Relaxed structures: Au2Zn2Al

In Au2Zn2Al, one Al atom in 6 was replaced by Si or Ge. All runs used one cell of 30 atoms, in which the atoms and the lattice relaxed.

Au2Zn2Al (P2/c), relaxed in r2SCAN:
{"group": "P2/c", "cell": {"a": 4.369, "b": 9.008, "c": 6.097, "beta": 134.06}, "sites": [["Al", "2f", 0.5, 0.1838, 0.25], ["Au", "2e", 0, 0.0212, 0.75], ["Au", "2e", 0, 0.3386, 0.25], ["Zn", "2f", 0.5, 0.1875, 0.75], ["Zn", "2f", 0.5, 0.4992, 0.75]]}

Au2Zn2Al (P2/c), relaxed in PBEsol:
{"group": "P2/c", "cell": {"a": 4.349, "b": 8.955, "c": 6.064, "beta": 133.98}, "sites": [["Al", "2f", 0.5, 0.1832, 0.25], ["Au", "2e", 0, 0.0173, 0.75], ["Au", "2e", 0, 0.3388, 0.25], ["Zn", "2f", 0.5, 0.1866, 0.75], ["Zn", "2f", 0.5, 0.4984, 0.75]]}

Au2Zn2Al (P2/c), relaxed in HISS:
{"group": "P2/c", "cell": {"a": 4.367, "b": 9.067, "c": 6.125, "beta": 134.25}, "sites": [["Al", "2f", 0.5, 0.1828, 0.25], ["Au", "2e", 0, 0.0137, 0.75], ["Au", "2e", 0, 0.3358, 0.25], ["Zn", "2f", 0.5, 0.1855, 0.75], ["Zn", "2f", 0.5, 0.4993, 0.75]]}

Au2Zn2Al (P2/c), relaxed in HSE06:
{"group": "P2/c", "cell": {"a": 4.375, "b": 9.11, "c": 6.136, "beta": 134.17}, "sites": [["Al", "2f", 0.5, 0.1822, 0.25], ["Au", "2e", 0, 0.0161, 0.75], ["Au", "2e", 0, 0.3362, 0.25], ["Zn", "2f", 0.5, 0.1859, 0.75], ["Zn", "2f", 0.5, 0.4993, 0.75]]}

Si substituting for Al in Au2Zn2Al (P2/c), 1 in 6, relaxed in r2SCAN:
30
Lattice="-4.4931 -4.4598 0 0 0 -9.0081 8.6931 -4.1682 0" pbc="T T T"
Au -0.098 -4.363 -8.91
Au 4.149 -4.389 -8.668
Au -4.345 -4.337 -8.668
Zn 6.495 -4.217 -7.437
Al -0.048 -2.17 -7.373
Al 4.346 -2.095 -7.373
Zn -2.114 -4.434 -7.264
Zn 1.919 -4.291 -7.264
Si 4.249 -6.447 -7.232
Au 2.054 -6.522 -5.999
Au 6.443 -6.372 -5.999
Au 2.149 -2.133 -5.908
Zn -0.116 -6.497 -4.515
Zn 4.249 -6.447 -4.517
Zn -2.239 -4.381 -4.489
Zn 2.044 -4.345 -4.489
Zn 6.495 -4.217 -4.529
Zn -0.079 -2.228 -4.515
Au -4.485 -4.463 -3.108
Au 4.289 -4.262 -3.108
Au -0.098 -4.363 -2.975
Zn 4.249 -6.447 -1.706
Al -2.334 -4.425 -1.658
Al 2.139 -4.301 -1.658
Al 6.495 -4.217 -1.722
Zn -0.002 -2.121 -1.668
Zn 4.3 -2.145 -1.668
Au 2.014 -6.549 -0.273
Au 6.484 -6.345 -0.273
Au 2.149 -2.133 -0.154

Si substituting for Al in Au2Zn2Al (P2/c), 1 in 6, relaxed in PBEsol:
30
Lattice="-4.4565 -4.4386 0 0 0 -8.9433 8.6468 -4.173 0" pbc="T T T"
Au -0.089 -4.35 -8.856
Au -4.354 -4.353 -8.677
Au 4.176 -4.347 -8.677
Zn 6.463 -4.217 -7.352
Al -0.031 -2.171 -7.315
Al 4.31 -2.091 -7.315
Si 4.235 -6.437 -7.241
Zn -2.139 -4.432 -7.239
Zn 1.961 -4.268 -7.239
Au 2.066 -6.493 -5.966
Au 6.403 -6.38 -5.966
Au 2.14 -2.131 -5.841
Zn -0.083 -6.476 -4.47
Zn 4.235 -6.437 -4.479
Zn -2.223 -4.354 -4.464
Zn 2.046 -4.346 -4.464
Zn 6.463 -4.217 -4.512
Zn -0.094 -2.224 -4.47
Au 4.278 -4.25 -3.083
Au 0.001 -0.012 -3.083
Au -0.089 -4.35 -2.954
Zn 4.235 -6.437 -1.71
Al 6.463 -4.217 -1.672
Al -2.307 -4.395 -1.645
Al 2.13 -4.305 -1.645
Zn -0.049 -2.121 -1.633
Zn 4.328 -2.141 -1.633
Au 2.061 -6.514 -0.196
Au 6.408 -6.359 -0.196
Au 2.14 -2.131 -0.158

Si substituting for Al in Au2Zn2Al (P2/c), 1 in 6, relaxed in HISS:
30
Lattice="-4.466 -4.4618 0 0 0 -9.0209 8.6959 -4.2257 0" pbc="T T T"
Au -0.079 -4.383 -8.949
Au -4.382 -4.382 -8.794
Au 4.224 -4.384 -8.794
Zn 6.502 -4.265 -7.396
Al -0.034 -2.192 -7.378
Al 4.342 -2.112 -7.378
Si 4.269 -6.496 -7.33
Zn -2.152 -4.451 -7.317
Zn 1.995 -4.315 -7.317
Au 2.101 -6.545 -6.038
Au 6.437 -6.447 -6.038
Au 2.154 -2.152 -5.936
Zn -0.068 -6.534 -4.521
Zn 4.269 -6.496 -4.52
Zn -2.227 -4.392 -4.501
Zn 2.07 -4.374 -4.501
Zn 6.502 -4.265 -4.532
Zn -0.09 -2.233 -4.521
Au 4.305 -4.294 -3.073
Au 0.003 -0.011 -3.073
Au -0.079 -4.383 -2.97
Zn 4.269 -6.496 -1.711
Al -2.296 -4.422 -1.654
Al 2.139 -4.344 -1.654
Al 6.502 -4.265 -1.675
Zn 4.348 -2.159 -1.643
Zn -0.039 -2.145 -1.643
Au 2.076 -6.569 -0.167
Au 6.463 -6.423 -0.167
Au 2.154 -2.152 -0.123

Si substituting for Al in Au2Zn2Al (P2/c), 1 in 6, relaxed in HSE06:
30
Lattice="-4.4726 -4.4733 0 0 0 -9.0634 8.7193 -4.2472 0" pbc="T T T"
Au -0.075 -4.398 -8.98
Au -4.383 -4.388 -8.81
Au 4.232 -4.408 -8.81
Si 4.284 -6.522 -7.356
Zn 6.521 -4.285 -7.433
Al -0.033 -2.195 -7.423
Al 4.355 -2.128 -7.423
Zn -2.147 -4.462 -7.347
Zn 1.997 -4.334 -7.347
Au 2.103 -6.57 -6.059
Au 6.466 -6.473 -6.059
Au 2.161 -2.161 -5.969
Zn 6.521 -4.285 -4.555
Zn -0.072 -6.559 -4.54
Zn 4.284 -6.522 -4.539
Zn -2.232 -4.41 -4.522
Zn 2.081 -4.386 -4.522
Zn -0.079 -2.237 -4.54
Au 4.319 -4.316 -3.089
Au 0.003 -0.007 -3.089
Au -0.075 -4.398 -2.988
Zn 4.284 -6.522 -1.714
Al -2.3 -4.438 -1.655
Al 2.149 -4.358 -1.655
Al 6.521 -4.285 -1.682
Zn -0.03 -2.151 -1.66
Zn 4.352 -2.171 -1.66
Au 2.079 -6.595 -0.193
Au 6.49 -6.448 -0.193
Au 2.161 -2.161 -0.138

Ge substituting for Al in Au2Zn2Al (P2/c), 1 in 6, relaxed in r2SCAN:
30
Lattice="-4.4967 -4.4552 0 0 0 -9.027 8.7279 -4.1911 0" pbc="T T T"
Au 4.157 -8.607 -8.818
Au -0.088 -4.367 -8.828
Au 4.394 -4.318 -8.818
Zn -2.302 -4.364 -7.383
Zn 2.125 -4.37 -7.383
Al -0.074 -2.166 -7.378
Al 4.394 -2.113 -7.378
Ge 4.276 -6.463 -7.259
Zn 6.524 -4.235 -7.268
Au 2.16 -2.14 -6.067
Au 1.998 -6.484 -5.885
Au -2.175 -2.25 -5.885
Zn 4.276 -6.463 -4.487
Zn -2.289 -4.482 -4.513
Zn 2.112 -4.252 -4.513
Zn 6.524 -4.235 -4.479
Zn 0.038 -2.173 -4.518
Zn 4.282 -2.106 -4.518
Au 4.242 -8.62 -3.06
Au -0.088 -4.367 -3.064
Au 4.309 -4.305 -3.06
Al -2.302 -4.456 -1.661
Al 2.125 -4.278 -1.661
Al 6.524 -4.235 -1.702
Zn 0.106 -2.167 -1.73
Zn 4.213 -2.112 -1.73
Zn 4.276 -6.463 -1.601
Au 1.925 -6.494 -0.326
Au -2.102 -2.24 -0.326
Au 2.16 -2.14 -0.104

Ge substituting for Al in Au2Zn2Al (P2/c), 1 in 6, relaxed in PBEsol:
30
Lattice="-4.4691 -4.4355 0 0 0 -8.9771 8.6764 -4.1745 0" pbc="T T T"
Au -0.087 -4.348 -8.837
Au 4.337 -4.28 -8.81
Au 8.634 -4.156 -8.81
Al -0.106 -6.528 -7.345
Zn -2.27 -4.349 -7.34
Zn 2.095 -4.348 -7.34
Zn 6.486 -4.218 -7.265
Al -0.069 -2.169 -7.345
Ge 4.251 -6.436 -7.246
Au 2.147 -2.131 -6.023
Au 1.988 -6.463 -5.858
Au -2.163 -2.234 -5.858
Zn 4.251 -6.436 -4.463
Zn -2.272 -4.453 -4.494
Zn 2.097 -4.244 -4.494
Zn 6.486 -4.218 -4.471
Zn 0.036 -2.171 -4.477
Zn 4.259 -2.09 -4.477
Au 4.215 -8.592 -3.049
Au -0.087 -4.348 -3.038
Au 4.287 -4.28 -3.049
Al 6.486 -4.218 -1.68
Zn 0.059 -2.157 -1.691
Zn 4.235 -2.104 -1.691
Zn 4.251 -6.436 -1.612
Al -2.287 -4.428 -1.648
Al 2.113 -4.269 -1.648
Au 1.966 -6.476 -0.254
Au -2.14 -2.221 -0.254
Au 2.147 -2.131 -0.092

Ge substituting for Al in Au2Zn2Al (P2/c), 1 in 6, relaxed in HISS:
30
Lattice="-4.4876 -4.4681 0 0 0 -9.0483 8.7255 -4.2185 0" pbc="T T T"
Au 4.208 -8.67 -8.907
Au -0.083 -4.385 -8.93
Au 4.351 -4.319 -8.907
Zn -2.271 -4.397 -7.393
Zn 2.104 -4.373 -7.393
Al -0.054 -2.185 -7.401
Al 4.375 -2.117 -7.401
Ge 4.28 -6.494 -7.332
Zn 6.523 -4.26 -7.346
Au 2.161 -2.151 -6.066
Au 2.02 -6.53 -5.954
Au -2.186 -2.24 -5.954
Zn 4.28 -6.494 -4.506
Zn -2.277 -4.472 -4.522
Zn 2.11 -4.298 -4.522
Zn 6.523 -4.26 -4.497
Zn 0.012 -2.187 -4.522
Zn 4.309 -2.115 -4.522
Au 4.247 -8.664 -3.046
Au -0.083 -4.385 -3.036
Au 4.312 -4.324 -3.046
Al -2.292 -4.455 -1.652
Al 2.125 -4.315 -1.652
Al 6.523 -4.26 -1.688
Zn 0.07 -2.175 -1.702
Zn 4.251 -2.127 -1.702
Zn 4.28 -6.494 -1.611
Au 1.965 -6.54 -0.221
Au -2.132 -2.229 -0.221
Au 2.161 -2.151 -0.072

Ge substituting for Al in Au2Zn2Al (P2/c), 1 in 6, relaxed in HSE06:
30
Lattice="-4.4928 -4.4772 0 0 0 -9.0899 8.7518 -4.2435 0" pbc="T T T"
Au -0.078 -4.399 -8.945
Au 4.377 -4.331 -8.937
Au 8.711 -4.234 -8.937
Ge 4.298 -6.521 -7.368
Zn -2.282 -4.402 -7.428
Zn 2.126 -4.397 -7.428
Zn 6.544 -4.282 -7.369
Al -0.055 -2.191 -7.441
Al 4.392 -2.13 -7.441
Au 2.168 -2.161 -6.102
Au 2.026 -6.551 -5.969
Au -2.182 -2.247 -5.969
Zn 4.298 -6.521 -4.524
Zn -2.281 -4.488 -4.545
Zn 2.125 -4.31 -4.545
Zn 6.544 -4.282 -4.515
Zn 0.024 -2.19 -4.541
Zn 4.313 -2.131 -4.541
Au 4.268 -8.697 -3.058
Au -0.078 -4.399 -3.059
Au 4.328 -4.345 -3.058
Al -2.29 -4.468 -1.656
Al 2.134 -4.33 -1.656
Al 6.544 -4.282 -1.69
Zn 0.079 -2.186 -1.718
Zn 4.258 -2.135 -1.718
Zn 4.298 -6.521 -1.613
Au 1.974 -6.558 -0.249
Au -2.13 -2.24 -0.249
Au 2.168 -2.161 -0.084
